Relaxed structures: NiAl

The amount of Ga in NiAl was varied, by putting it in place of one Al atom in cells of 32, 16 and 8 atoms. In each cell the atoms and the lattice relaxed.

Ga substituting for Al in NiAl (Pm-3m), 25% Ga, relaxed in r2SCAN (VASP):
{"group": "Im-3m", "cell": {"a": 5.729}, "sites": [["Al", "6b", 0, 0, 0.5], ["Ga", "2a", 0, 0, 0], ["Ni", "8c", 0.25, 0.25, 0.25]]}

Ga substituting for Al in NiAl (Pm-3m), 25% Ga, relaxed in PBEsol (Quantum ESPRESSO):
{"group": "Im-3m", "cell": {"a": 5.729}, "sites": [["Al", "6b", 0, 0, 0.5], ["Ga", "2a", 0, 0, 0], ["Ni", "8c", 0.25, 0.25, 0.25]]}

Ga substituting for Al in NiAl (Pm-3m), 25% Ga, relaxed in LDA (GPAW):
{"group": "Im-3m", "cell": {"a": 5.675}, "sites": [["Al", "6b", 0, 0, 0.5], ["Ga", "2a", 0, 0, 0], ["Ni", "8c", 0.25, 0.25, 0.25]]}

Ga substituting for Al in NiAl (Pm-3m), 25% Ga, relaxed in SCAN (GPAW):
{"group": "Im-3m", "cell": {"a": 5.71}, "sites": [["Al", "6b", 0, 0, 0.5], ["Ga", "2a", 0, 0, 0], ["Ni", "8c", 0.25, 0.25, 0.25]]}
